Relaxed structures: Ce3ZrO8

In Ce3ZrO8, every Zr atom was replaced by Ti, Sn or Hf. Each began in the structure of Ce3ZrO8, and the atoms and the lattice relaxed within its symmetry.

Ce3ZrO8 (P4/mmm), unstable to distortion according to a learned potential, relaxed in r2SCAN (VASP):
{"group": "P4/mmm", "cell": {"a": 3.777, "c": 10.737}, "sites": [["Ce", "1a", 0, 0, 0], ["Ce", "2h", 0.5, 0.5, 0.2558], ["O", "4i", 0, 0.5, 0.128], ["O", "4i", 0, 0.5, 0.3842], ["Zr", "1b", 0, 0, 0.5]]}

Ce3ZrO8 (P4/mmm), unstable to distortion according to a learned potential, relaxed in PBE (GPAW):
{"group": "P4/mmm", "cell": {"a": 3.797, "c": 10.799}, "sites": [["Ce", "1a", 0, 0, 0], ["Ce", "2h", 0.5, 0.5, 0.256], ["O", "4i", 0, 0.5, 0.1281], ["O", "4i", 0, 0.5, 0.3847], ["Zr", "1b", 0, 0, 0.5]]}

Ce3ZrO8 (P4/mmm), unstable to distortion according to a learned potential, relaxed in PBE+U (VASP):
{"group": "P4/mmm", "cell": {"a": 3.815, "c": 10.853}, "sites": [["Ce", "1a", 0, 0, 0], ["Ce", "2h", 0.5, 0.5, 0.2562], ["O", "4i", 0, 0.5, 0.1282], ["O", "4i", 0, 0.5, 0.3849], ["Zr", "1b", 0, 0, 0.5]]}

Ce3HfO8 (P4/mmm), unstable to distortion according to a learned potential, relaxed in r2SCAN (VASP):
{"group": "P4/mmm", "cell": {"a": 3.763, "c": 10.724}, "sites": [["Ce", "1a", 0, 0, 0], ["Ce", "2h", 0.5, 0.5, 0.2566], ["Hf", "1b", 0, 0, 0.5], ["O", "4i", 0, 0.5, 0.1285], ["O", "4i", 0, 0.5, 0.3859]]}

Ce3HfO8 (P4/mmm), unstable to distortion according to a learned potential, relaxed in PBE (GPAW):
{"group": "P4/mmm", "cell": {"a": 3.794, "c": 10.797}, "sites": [["Ce", "1a", 0, 0, 0], ["Ce", "2h", 0.5, 0.5, 0.2561], ["Hf", "1b", 0, 0, 0.5], ["O", "4i", 0, 0.5, 0.1282], ["O", "4i", 0, 0.5, 0.3852]]}

Ce3HfO8 (P4/mmm), unstable to distortion according to a learned potential, relaxed in PBE+U (VASP):
{"group": "P4/mmm", "cell": {"a": 3.804, "c": 10.844}, "sites": [["Ce", "1a", 0, 0, 0], ["Ce", "2h", 0.5, 0.5, 0.2568], ["Hf", "1b", 0, 0, 0.5], ["O", "4i", 0, 0.5, 0.1285], ["O", "4i", 0, 0.5, 0.3862]]}
